Relaxed structures: IrRh2NiAl4

Films of IrRh2NiAl4 with (10-10) faces were cut to different thicknesses. Each has the bulk's composition, and bare surfaces. Indices refer to the conventional cell of the ordered crystal (R-3m). On the cubic axes of the simpler crystal in which Ni and Ir aren't told apart, (10-10) is of the type {211}. The in-plane lattice was held at the bulk's, and all atoms relaxed.

The (10-10) surface of IrRh2NiAl4 (R-3m), 3.6 Å film, relaxed in r2SCAN:
24
Lattice="4.1885 0 0 0 20.522 0 0 0 15.4148" pbc="T T F"
Al 2.094 19.623 6.449
Al 2.094 14.55 6.519
Rh 2.094 1.658 6.623
Al 2.094 4.248 6.573
Al 2.094 9.377 6.577
Rh 2.094 12.08 6.63
Ir 2.094 17.108 6.609
Ni 2.094 6.918 6.785
Al 0 0.835 7.663
Ir 0 3.42 7.707
Rh 0 8.517 7.719
Al 0 11.145 7.75
Ni 0 13.681 7.707
Al 0 16.217 7.665
Rh 0 18.846 7.695
Al 0 6.006 7.752
Ni 2.094 20.445 8.629
Al 2.094 2.592 8.842
Rh 2.094 5.182 8.792
Ir 2.094 10.255 8.805
Rh 2.094 15.283 8.785
Al 2.094 17.986 8.838
Al 2.094 12.813 8.896
Al 2.094 7.74 8.966

The (10-10) surface of IrRh2NiAl4 (R-3m), 3.6 Å film, relaxed in PBEsol:
24
Lattice="4.1826 0 0 0 20.4909 0 0 0 15.4148" pbc="T T F"
Al 2.091 19.595 6.429
Al 2.091 4.232 6.549
Al 2.091 14.529 6.497
Rh 2.091 1.667 6.647
Al 2.091 9.363 6.557
Rh 2.091 12.068 6.648
Ir 2.091 17.09 6.623
Ni 2.091 6.921 6.798
Al 0 0.828 7.669
Ir 0 3.415 7.707
Al 0 6.002 7.745
Rh 0 8.512 7.725
Al 0 11.131 7.744
Ni 0 13.661 7.707
Al 0 16.19 7.671
Rh 0 18.809 7.69
Ni 2.091 20.4 8.616
Rh 2.091 5.164 8.768
Ir 2.091 10.231 8.792
Rh 2.091 15.253 8.767
Al 2.091 2.598 8.866
Al 2.091 12.792 8.918
Al 2.091 17.958 8.858
Al 2.091 7.726 8.985

The (10-10) surface of IrRh2NiAl4 (R-3m), 4.8 Å film, relaxed in r2SCAN:
32
Lattice="4.1885 0 0 0 20.522 0 0 0 16.6222" pbc="T T F"
Rh 2.094 1.753 6.524
Al 2.094 4.371 6.542
Al 2.094 19.713 6.495
Al 2.094 9.467 6.707
Al 2.094 14.593 6.652
Ir 2.094 17.155 6.655
Rh 2.094 12.098 6.771
Ni 2.094 7.01 6.899
Al 0 5.998 7.415
Al 0 0.875 7.518
Ir 0 3.474 7.537
Al 0 16.267 7.631
Rh 0 18.912 7.592
Rh 0 8.545 7.676
Al 0 11.182 7.73
Ni 0 13.726 7.788
Ni 2.094 20.477 8.834
Al 2.094 2.5 8.892
Rh 2.094 5.137 8.946
Rh 2.094 15.291 9.03
Al 2.094 17.936 8.991
Ir 2.094 10.207 9.085
Al 2.094 12.806 9.104
Al 2.094 7.684 9.207
Ni 0 6.671 9.723
Rh 0 1.583 9.852
Al 0 4.215 9.915
Ir 0 17.048 9.967
Al 0 19.61 9.97
Al 0 9.311 10.08
Rh 0 11.928 10.099
Al 0 14.491 10.127

The (10-10) surface of IrRh2NiAl4 (R-3m), 4.8 Å film, relaxed in PBEsol:
32
Lattice="4.1826 0 0 0 20.4909 0 0 0 16.6222" pbc="T T F"
Rh 2.091 1.765 6.536
Al 2.091 4.36 6.529
Al 2.091 19.687 6.487
Al 2.091 14.573 6.645
Al 2.091 9.456 6.697
Ir 2.091 17.139 6.663
Rh 2.091 12.086 6.786
Ni 2.091 7.009 6.901
Al 0 5.988 7.414
Al 0 0.866 7.5
Ir 0 3.465 7.542
Al 0 16.235 7.622
Rh 0 18.873 7.597
Rh 0 8.53 7.685
Al 0 11.16 7.719
Ni 0 13.702 7.79
Ni 2.091 20.45 8.832
Al 2.091 2.501 8.903
Rh 2.091 5.131 8.937
Rh 2.091 15.278 9.025
Al 2.091 17.916 9
Ir 2.091 10.196 9.08
Al 2.091 12.795 9.122
Al 2.091 7.673 9.208
Ni 0 6.652 9.721
Rh 0 1.574 9.836
Al 0 4.204 9.925
Ir 0 17.012 9.959
Al 0 19.579 9.977
Al 0 9.301 10.093
Rh 0 11.896 10.086
Al 0 14.464 10.135

The (10-10) surface of IrRh2NiAl4 (R-3m), 6.0 Å film, relaxed in r2SCAN:
40
Lattice="4.1885 0 0 0 20.522 0 0 0 17.8296" pbc="T T F"
Al 2.094 4.304 6.524
Rh 2.094 1.698 6.647
Al 2.094 9.43 6.553
Rh 2.094 12.08 6.65
Al 2.094 14.584 6.587
Al 2.094 19.687 6.578
Ni 2.094 6.956 6.733
Ir 2.094 17.138 6.697
Ir 0 3.493 7.631
Al 0 6.045 7.552
Rh 0 8.575 7.629
Al 0 0.881 7.66
Al 0 11.199 7.666
Al 0 16.268 7.703
Rh 0 18.898 7.717
Ni 0 13.741 7.775
Ni 2.094 0 8.915
Al 2.094 2.564 8.877
Rh 2.094 5.216 8.855
Al 2.094 7.714 8.92
Ir 2.094 10.261 8.915
Al 2.094 12.808 8.909
Rh 2.094 15.306 8.975
Al 2.094 17.958 8.953
Rh 0 1.624 10.112
Al 0 4.254 10.127
Ni 0 6.781 10.055
Al 0 9.323 10.163
Rh 0 11.947 10.201
Ir 0 17.029 10.198
Al 0 19.641 10.17
Al 0 14.477 10.278
Ir 2.094 3.384 11.132
Ni 2.094 13.566 11.097
Al 2.094 5.938 11.242
Rh 2.094 8.442 11.18
Rh 2.094 18.824 11.182
Al 2.094 0.835 11.252
Al 2.094 11.092 11.277
Al 2.094 16.218 11.306

The (10-10) surface of IrRh2NiAl4 (R-3m), 6.0 Å film, relaxed in PBEsol:
40
Lattice="4.1826 0 0 0 20.4909 0 0 0 17.8296" pbc="T T F"
Al 2.091 4.299 6.515
Al 2.091 9.419 6.545
Al 2.091 14.563 6.581
Al 2.091 19.664 6.569
Rh 2.091 1.708 6.652
Ni 2.091 6.949 6.737
Rh 2.091 12.063 6.657
Ir 2.091 17.118 6.7
Ir 0 3.485 7.633
Al 0 6.036 7.554
Rh 0 8.563 7.635
Al 0 0.876 7.658
Al 0 11.18 7.661
Al 0 16.24 7.702
Rh 0 18.862 7.716
Ni 0 13.719 7.773
Ni 2.091 0 8.915
Al 2.091 2.557 8.878
Rh 2.091 5.202 8.855
Al 2.091 7.699 8.918
Ir 2.091 10.245 8.915
Al 2.091 12.792 8.911
Rh 2.091 15.289 8.975
Al 2.091 17.934 8.952
Rh 0 1.629 10.113
Al 0 4.251 10.128
Ni 0 6.772 10.056
Al 0 9.31 10.169
Rh 0 11.927 10.194
Ir 0 17.006 10.196
Al 0 19.615 10.172
Al 0 14.455 10.275
Ir 2.091 3.373 11.13
Ni 2.091 13.542 11.093
Al 2.091 5.927 11.248
Rh 2.091 8.428 11.172
Rh 2.091 18.783 11.178
Al 2.091 0.827 11.26
Al 2.091 11.072 11.284
Al 2.091 16.191 11.315
